Crystal record: VWGe4 (C2/m)

The starting structure is that of WSi2 (I4/mmm), with Si replaced by Ge and half of the W replaced by V in one ordered arrangement.

The geometry is from r2SCAN (VASP, 500 eV cutoff) under symmetry constraints. Values from PBEsol (GPAW) and the machine-learned potential PET-MAD-S 1.6 follow a separate relaxation.

Computing times, on virtual CPUs of a shared Intel Xeon server
Method | k-points | One run
r2SCAN (VASP) | 13×13×7 | not given
PBEsol (GPAW) | 13×13×7 | 3.5 min on 8 CPUs
PET-MAD-S 1.6 | n/a | under 1 s on 1 CPU
One run is the wall time to compute the 6-atom cell from scratch, at fixed geometry with those k-points, plus any analysis of its bands, orbitals and charges, which differs between methods.

The density of states is a broadened average over interpolated bands, and can be 20% or more from the value at the Fermi level itself.

Property | Method and value
Formation energy (eV/atom) | r2SCAN gives 0.004, PBEsol gives −0.153, PET-MAD-S 1.6 gives 0.029
Volume per atom (Å³) | r2SCAN gives 14.76, PBEsol gives 14.63, PET-MAD-S 1.6 gives 14.70
Bulk modulus (GPa) | PET-MAD-S 1.6 gives 156
Density of states at E_F (states/eV per atom) | r2SCAN gives 0.36, PBEsol gives 0.38

It has no band gap in r2SCAN, and the states at the Fermi level are mainly V d and W d.

At 0 K, PET-MAD-S 1.6 finds no imaginary vibration in a supercell of 48 atoms.

The crystal is monoclinic, C2/m (No. 12), with a = 8.814 Å, b = 3.295 Å, c = 6.574 Å, β = 111.9°. Its sites are V 2c (0, 0, 1/2); Ge 4i (0.338, 0, 0.174), 4i (0.661, 0, 0.336); W 2a (0, 0, 0).